Relaxed structures: Zr4MoGe3

In Zr4MoGe3, a fraction x of the Mo atoms was replaced by W. Every composition used one cell of 16 atoms with 2 of these sites, and the atoms and the lattice relaxed.

Zr4MoGe3 (I4/mcm), relaxed in BEEF-vdW (VASP):
{"group": "I4/mcm", "cell": {"a": 10.597, "c": 5.322}, "sites": [["Ge", "4a", 0, 0, 0.25], ["Ge", "8h", 0.1555, 0.3445, 0.5], ["Mo", "4b", 0, 0.5, 0.25], ["Zr", "16k", 0.0796, 0.2202, 0]]}

Zr4MoGe3 (I4/mcm), relaxed in r2SCAN+rVV10 (our DFT code):
{"group": "I4/mcm", "cell": {"a": 10.528, "c": 5.291}, "sites": [["Ge", "4a", 0, 0, 0.25], ["Ge", "8h", 0.155, 0.345, 0.5], ["Mo", "4b", 0, 0.5, 0.25], ["Zr", "16k", 0.08, 0.2202, 0]]}

Zr8MoWGe6 (I-42m), relaxed in PBEsol (our DFT code):
{"group": "I-42m", "cell": {"a": 10.468, "c": 5.256}, "sites": [["Ge", "4c", 0, 0.5, 0], ["Ge", "8i", 0.1554, 0.1554, 0.2499], ["Mo", "2a", 0, 0, 0], ["W", "2b", 0, 0, 0.5], ["Zr", "16j", 0.0797, 0.2795, 0.7497]]}

Zr8MoWGe6 (I-42m), relaxed in BEEF-vdW (VASP):
{"group": "I-42m", "cell": {"a": 10.589, "c": 5.327}, "sites": [["Ge", "4c", 0, 0.5, 0], ["Ge", "8i", 0.1558, 0.1558, 0.2501], ["Mo", "2a", 0, 0, 0], ["W", "2b", 0, 0, 0.5], ["Zr", "16j", 0.0794, 0.2795, 0.7497]]}

Zr8MoWGe6 (I-42m), relaxed in r2SCAN+rVV10 (our DFT code):
{"group": "I-42m", "cell": {"a": 10.521, "c": 5.293}, "sites": [["Ge", "4c", 0, 0.5, 0], ["Ge", "8i", 0.1552, 0.1552, 0.2504], ["Mo", "2a", 0, 0, 0], ["W", "2b", 0, 0, 0.5], ["Zr", "16j", 0.0798, 0.2796, 0.7498]]}

Zr8MoWGe6 (I-42m), relaxed in HSE06 (our DFT code):
{"group": "I-42m", "cell": {"a": 10.514, "c": 5.296}, "sites": [["Ge", "4c", 0, 0.5, 0], ["Ge", "8i", 0.1551, 0.1551, 0.2499], ["Mo", "2a", 0, 0, 0], ["W", "2b", 0, 0, 0.5], ["Zr", "16j", 0.0796, 0.2798, 0.7497]]}

Zr4WGe3 (I4/mcm), relaxed in PBEsol (our DFT code):
{"group": "I4/mcm", "cell": {"a": 10.463, "c": 5.262}, "sites": [["Ge", "4a", 0, 0, 0.25], ["Ge", "8h", 0.1558, 0.3442, 0.5], ["W", "4b", 0, 0.5, 0.25], ["Zr", "16k", 0.0794, 0.2207, 0]]}

Zr4WGe3 (I4/mcm), relaxed in r2SCAN+rVV10 (our DFT code):
{"group": "I4/mcm", "cell": {"a": 10.514, "c": 5.296}, "sites": [["Ge", "4a", 0, 0, 0.25], ["Ge", "8h", 0.1555, 0.3445, 0.5], ["W", "4b", 0, 0.5, 0.25], ["Zr", "16k", 0.0796, 0.2206, 0]]}

Zr4WGe3 (I4/mcm), relaxed in HSE06 (our DFT code):
{"group": "I4/mcm", "cell": {"a": 10.509, "c": 5.301}, "sites": [["Ge", "4a", 0, 0, 0.25], ["Ge", "8h", 0.1555, 0.3445, 0.5], ["W", "4b", 0, 0.5, 0.25], ["Zr", "16k", 0.0794, 0.2204, 0]]}
